Relaxed structures: Ba2MgCd3Ge4

In Ba2MgCd3Ge4, every Mg atom was replaced by Zn, Ag or Au. Each began in the structure of Ba2MgCd3Ge4, and the atoms and the lattice relaxed within its symmetry.

Ba2MgCd3Ge4 (C222), relaxed in LDA (GPAW):
{"group": "C222", "cell": {"a": 6.47, "b": 11.097, "c": 6.484}, "sites": [["Ba", "4k", 0.25, 0.25, 0.7544], ["Cd", "2a", 0, 0, 0], ["Cd", "2b", 0, 0.5, 0], ["Cd", "2d", 0, 0, 0.5], ["Ge", "8l", 0.2459, 0.3642, 0.2538], ["Mg", "2c", 0, 0.5, 0.5]]}

Ba2MgCd3Ge4 (C222), relaxed in vdW-DF3-opt1 (Quantum ESPRESSO):
{"group": "C222", "cell": {"a": 6.532, "b": 11.371, "c": 6.55}, "sites": [["Ba", "4k", 0.25, 0.25, 0.7445], ["Cd", "2b", 0, 0.5, 0], ["Cd", "2c", 0, 0.5, 0.5], ["Cd", "2d", 0, 0, 0.5], ["Ge", "8l", 0.2439, 0.1371, 0.2441], ["Mg", "2a", 0, 0, 0]]}

Ba2MgCd3Ge4 (C222), relaxed in r2SCAN+SOC (our DFT code):
{"group": "C222", "cell": {"a": 6.621, "b": 11.348, "c": 6.633}, "sites": [["Ba", "4k", 0.25, 0.25, 0.745], ["Cd", "2b", 0, 0.5, 0], ["Cd", "2c", 0, 0.5, 0.5], ["Cd", "2d", 0, 0, 0.5], ["Ge", "8l", 0.2445, 0.1365, 0.2445], ["Mg", "2a", 0, 0, 0]]}

Ba2ZnCd3Ge4 (C222), relaxed in PBEsol (our DFT code):
{"group": "C222", "cell": {"a": 6.56, "b": 10.862, "c": 6.582}, "sites": [["Ba", "4k", 0.25, 0.25, 0.7495], ["Cd", "2a", 0, 0, 0], ["Cd", "2b", 0, 0.5, 0], ["Cd", "2d", 0, 0, 0.5], ["Ge", "8l", 0.2399, 0.3666, 0.26], ["Zn", "2c", 0, 0.5, 0.5]]}

Ba2ZnCd3Ge4 (C222), relaxed in vdW-DF3-opt1 (Quantum ESPRESSO):
{"group": "C222", "cell": {"a": 6.586, "b": 10.879, "c": 6.61}, "sites": [["Ba", "4k", 0.25, 0.25, 0.7499], ["Cd", "2b", 0, 0.5, 0], ["Cd", "2c", 0, 0.5, 0.5], ["Cd", "2d", 0, 0, 0.5], ["Ge", "8l", 0.2395, 0.1335, 0.2391], ["Zn", "2a", 0, 0, 0]]}

Ba2ZnCd3Ge4 (C222), relaxed in r2SCAN+SOC (our DFT code):
{"group": "C222", "cell": {"a": 6.653, "b": 10.936, "c": 6.666}, "sites": [["Ba", "4k", 0.25, 0.25, 0.7494], ["Cd", "2a", 0, 0, 0], ["Cd", "2b", 0, 0.5, 0], ["Cd", "2d", 0, 0, 0.5], ["Ge", "8l", 0.2407, 0.3664, 0.2598], ["Zn", "2c", 0, 0.5, 0.5]]}

Ba2ZnCd3Ge4 (C222), relaxed in HSE06 (our DFT code):
{"group": "C222", "cell": {"a": 6.649, "b": 11.028, "c": 6.662}, "sites": [["Ba", "4k", 0.25, 0.25, 0.7492], ["Cd", "2a", 0, 0, 0], ["Cd", "2b", 0, 0.5, 0], ["Cd", "2d", 0, 0, 0.5], ["Ge", "8l", 0.2412, 0.3655, 0.2591], ["Zn", "2c", 0, 0.5, 0.5]]}

Ba2Cd3AgGe4 (C222), relaxed in PBEsol (our DFT code):
{"group": "C222", "cell": {"a": 6.516, "b": 11.134, "c": 6.5}, "sites": [["Ag", "2a", 0, 0, 0], ["Ba", "4k", 0.25, 0.25, 0.7511], ["Cd", "2b", 0, 0.5, 0], ["Cd", "2c", 0, 0.5, 0.5], ["Cd", "2d", 0, 0, 0.5], ["Ge", "8l", 0.2447, 0.1363, 0.2458]]}

Ba2Cd3AgGe4 (C222), relaxed in vdW-DF3-opt1 (Quantum ESPRESSO):
{"group": "C222", "cell": {"a": 6.543, "b": 11.166, "c": 6.527}, "sites": [["Ag", "2a", 0, 0, 0], ["Ba", "4k", 0.25, 0.25, 0.7515], ["Cd", "2b", 0, 0.5, 0], ["Cd", "2c", 0, 0.5, 0.5], ["Cd", "2d", 0, 0, 0.5], ["Ge", "8l", 0.2447, 0.1366, 0.2466]]}

Ba2Cd3AgGe4 (C222), relaxed in r2SCAN+SOC (our DFT code):
{"group": "C222", "cell": {"a": 6.608, "b": 11.237, "c": 6.591}, "sites": [["Ag", "2a", 0, 0, 0], ["Ba", "4k", 0.25, 0.25, 0.7521], ["Cd", "2b", 0, 0.5, 0], ["Cd", "2c", 0, 0.5, 0.5], ["Cd", "2d", 0, 0, 0.5], ["Ge", "8l", 0.2458, 0.1367, 0.2473]]}

Ba2Cd3AgGe4 (C222), relaxed in HSE06 (our DFT code):
{"group": "C222", "cell": {"a": 6.612, "b": 11.272, "c": 6.606}, "sites": [["Ag", "2a", 0, 0, 0], ["Ba", "4k", 0.25, 0.25, 0.752], ["Cd", "2b", 0, 0.5, 0], ["Cd", "2c", 0, 0.5, 0.5], ["Cd", "2d", 0, 0, 0.5], ["Ge", "8l", 0.2459, 0.1373, 0.2475]]}

Ba2Cd3AuGe4 (C222), relaxed in PBEsol (our DFT code):
{"group": "C222", "cell": {"a": 6.523, "b": 11.075, "c": 6.499}, "sites": [["Au", "2a", 0, 0, 0], ["Ba", "4k", 0.25, 0.25, 0.7527], ["Cd", "2b", 0, 0.5, 0], ["Cd", "2c", 0, 0.5, 0.5], ["Cd", "2d", 0, 0, 0.5], ["Ge", "8l", 0.2437, 0.1355, 0.2438]]}

Ba2Cd3AuGe4 (C222), relaxed in LDA (GPAW):
{"group": "C222", "cell": {"a": 6.458, "b": 10.935, "c": 6.433}, "sites": [["Au", "2a", 0, 0, 0], ["Ba", "4k", 0.25, 0.25, 0.7524], ["Cd", "2b", 0, 0.5, 0], ["Cd", "2c", 0, 0.5, 0.5], ["Cd", "2d", 0, 0, 0.5], ["Ge", "8l", 0.2445, 0.1347, 0.2446]]}

Ba2Cd3AuGe4 (C222), relaxed in vdW-DF3-opt1 (Quantum ESPRESSO):
{"group": "C222", "cell": {"a": 6.556, "b": 11.103, "c": 6.53}, "sites": [["Au", "2a", 0, 0, 0], ["Ba", "4k", 0.25, 0.25, 0.7531], ["Cd", "2b", 0, 0.5, 0], ["Cd", "2c", 0, 0.5, 0.5], ["Cd", "2d", 0, 0, 0.5], ["Ge", "8l", 0.244, 0.1358, 0.2446]]}

Ba2Cd3AuGe4 (C222), relaxed in r2SCAN+SOC (our DFT code):
{"group": "C222", "cell": {"a": 6.599, "b": 11.179, "c": 6.58}, "sites": [["Au", "2a", 0, 0, 0], ["Ba", "4k", 0.25, 0.25, 0.7538], ["Cd", "2b", 0, 0.5, 0], ["Cd", "2c", 0, 0.5, 0.5], ["Cd", "2d", 0, 0, 0.5], ["Ge", "8l", 0.2442, 0.1357, 0.2443]]}

Ba2Cd3AuGe4 (C222), relaxed in HSE06 (our DFT code):
{"group": "C222", "cell": {"a": 6.598, "b": 11.22, "c": 6.591}, "sites": [["Au", "2c", 0, 0.5, 0.5], ["Ba", "4k", 0.25, 0.25, 0.7461], ["Cd", "2a", 0, 0, 0], ["Cd", "2b", 0, 0.5, 0], ["Cd", "2d", 0, 0, 0.5], ["Ge", "8l", 0.2443, 0.3636, 0.2553]]}

Ba2ZnCd3Ge4 (C222), held on the lattice of Ba2MgCd3Ge4, relaxed in r2SCAN (our DFT code):
{"group": "C222", "cell": {"a": 6.637, "b": 11.306, "c": 6.645}, "sites": [["Ba", "4k", 0.25, 0.25, 0.7502], ["Cd", "2a", 0, 0, 0], ["Cd", "2b", 0, 0.5, 0], ["Cd", "2d", 0, 0, 0.5], ["Ge", "8l", 0.2404, 0.3654, 0.2601], ["Zn", "2c", 0, 0.5, 0.5]]}

Ba2ZnCd3Ge4 (C222), held on the lattice of Ba2MgCd3Ge4, relaxed in PBEsol (our DFT code):
{"group": "C222", "cell": {"a": 6.526, "b": 11.306, "c": 6.544}, "sites": [["Ba", "4k", 0.25, 0.25, 0.7494], ["Cd", "2b", 0, 0.5, 0], ["Cd", "2c", 0, 0.5, 0.5], ["Cd", "2d", 0, 0, 0.5], ["Ge", "8l", 0.2397, 0.1346, 0.2396], ["Zn", "2a", 0, 0, 0]]}

Ba2ZnCd3Ge4 (C222), held on the lattice of Ba2MgCd3Ge4, relaxed in vdW-DF3-opt1 (Quantum ESPRESSO):
{"group": "C222", "cell": {"a": 6.532, "b": 11.372, "c": 6.549}, "sites": [["Ba", "4k", 0.25, 0.25, 0.7515], ["Cd", "2a", 0, 0, 0], ["Cd", "2b", 0, 0.5, 0], ["Cd", "2d", 0, 0, 0.5], ["Ge", "8l", 0.2392, 0.365, 0.2613], ["Zn", "2c", 0, 0.5, 0.5]]}

Ba2ZnCd3Ge4 (C222), held on the lattice of Ba2MgCd3Ge4, relaxed in r2SCAN+SOC (our DFT code):
{"group": "C222", "cell": {"a": 6.621, "b": 11.348, "c": 6.633}, "sites": [["Ba", "4k", 0.25, 0.25, 0.7503], ["Cd", "2a", 0, 0, 0], ["Cd", "2b", 0, 0.5, 0], ["Cd", "2d", 0, 0, 0.5], ["Ge", "8l", 0.2404, 0.3654, 0.26], ["Zn", "2c", 0, 0.5, 0.5]]}

Ba2ZnCd3Ge4 (C222), held on the lattice of Ba2MgCd3Ge4, relaxed in HSE06 (our DFT code):
{"group": "C222", "cell": {"a": 6.641, "b": 11.335, "c": 6.648}, "sites": [["Ba", "4k", 0.25, 0.25, 0.7501], ["Cd", "2b", 0, 0.5, 0], ["Cd", "2c", 0, 0.5, 0.5], ["Cd", "2d", 0, 0, 0.5], ["Ge", "8l", 0.241, 0.1354, 0.2407], ["Zn", "2a", 0, 0, 0]]}
